Relaxed structures: Nb3Co8Pt

Hydrostatic pressure was applied to Nb3Co8Pt. The atoms and the lattice relaxed at each pressure.

Nb3Co8Pt (P3m1), at 3 GPa, spin-polarized, relaxed in r2SCAN (VASP):
{"group": "P3m1", "cell": {"a": 4.731, "c": 7.767}, "sites": [["Co", "1c", "2/3", "1/3", 0.449], ["Co", "1c", "2/3", "1/3", 0.9508], ["Co", "3d", 0.0075, 0.5037, 0.1998], ["Co", "3d", 0.3289, 0.1644, 0.7008], ["Nb", "1a", 0, 0, 0.0051], ["Nb", "1a", 0, 0, 0.3847], ["Nb", "1b", "1/3", "2/3", 0.5239], ["Pt", "1b", "1/3", "2/3", 0.8902]]}

Nb3Co8Pt (P3m1), at 3 GPa, spin-polarized, relaxed in PBEsol (VASP):
{"group": "P3m1", "cell": {"a": 4.648, "c": 7.61}, "sites": [["Co", "1c", "2/3", "1/3", 0.4461], ["Co", "1c", "2/3", "1/3", 0.9501], ["Co", "3d", 0.0048, 0.5024, 0.2016], ["Co", "3d", 0.331, 0.1655, 0.6969], ["Nb", "1a", 0, 0, 0.0021], ["Nb", "1a", 0, 0, 0.3762], ["Nb", "1b", "1/3", "2/3", 0.5388], ["Pt", "1b", "1/3", "2/3", 0.8965]]}

Nb3Co8Pt (P3m1), at 6 GPa, spin-polarized, relaxed in r2SCAN (VASP):
{"group": "P3m1", "cell": {"a": 4.709, "c": 7.738}, "sites": [["Co", "1c", "2/3", "1/3", 0.4485], ["Co", "1c", "2/3", "1/3", 0.9508], ["Co", "3d", 0.0077, 0.5039, 0.1998], ["Co", "3d", 0.329, 0.1645, 0.7007], ["Nb", "1a", 0, 0, 0.0049], ["Nb", "1a", 0, 0, 0.3847], ["Nb", "1b", "1/3", "2/3", 0.5244], ["Pt", "1b", "1/3", "2/3", 0.8904]]}

Nb3Co8Pt (P3m1), at 6 GPa, spin-polarized, relaxed in PBEsol (VASP):
{"group": "P3m1", "cell": {"a": 4.632, "c": 7.583}, "sites": [["Co", "1c", "2/3", "1/3", 0.4461], ["Co", "1c", "2/3", "1/3", 0.9501], ["Co", "3d", 0.0049, 0.5024, 0.2016], ["Co", "3d", 0.331, 0.1655, 0.697], ["Nb", "1a", 0, 0, 0.0023], ["Nb", "1a", 0, 0, 0.3764], ["Nb", "1b", "1/3", "2/3", 0.5384], ["Pt", "1b", "1/3", "2/3", 0.8963]]}

Nb3Co8Pt (P3m1), at 9 GPa, spin-polarized, relaxed in r2SCAN (VASP):
{"group": "P3m1", "cell": {"a": 4.689, "c": 7.709}, "sites": [["Co", "1c", "2/3", "1/3", 0.4481], ["Co", "1c", "2/3", "1/3", 0.9508], ["Co", "3d", 0.0078, 0.5039, 0.1999], ["Co", "3d", 0.329, 0.1645, 0.7007], ["Nb", "1a", 0, 0, 0.0049], ["Nb", "1a", 0, 0, 0.3847], ["Nb", "1b", "1/3", "2/3", 0.5246], ["Pt", "1b", "1/3", "2/3", 0.8905]]}

Nb3Co8Pt (P3m1), at 9 GPa, spin-polarized, relaxed in PBEsol (VASP):
{"group": "P3m1", "cell": {"a": 4.617, "c": 7.556}, "sites": [["Co", "1c", "2/3", "1/3", 0.4462], ["Co", "1c", "2/3", "1/3", 0.9501], ["Co", "3d", 0.0049, 0.5025, 0.2016], ["Co", "3d", 0.3309, 0.1654, 0.6971], ["Nb", "1a", 0, 0, 0.0026], ["Nb", "1a", 0, 0, 0.3765], ["Nb", "1b", "1/3", "2/3", 0.5378], ["Pt", "1b", "1/3", "2/3", 0.8962]]}

Nb3Co8Pt (P3m1), at 12 GPa, spin-polarized, relaxed in r2SCAN (VASP):
{"group": "P3m1", "cell": {"a": 4.67, "c": 7.681}, "sites": [["Co", "1c", "2/3", "1/3", 0.4478], ["Co", "1c", "2/3", "1/3", 0.9508], ["Co", "3d", 0.0079, 0.5039, 0.1999], ["Co", "3d", 0.329, 0.1645, 0.7006], ["Nb", "1a", 0, 0, 0.005], ["Nb", "1a", 0, 0, 0.3847], ["Nb", "1b", "1/3", "2/3", 0.5247], ["Pt", "1b", "1/3", "2/3", 0.8906]]}
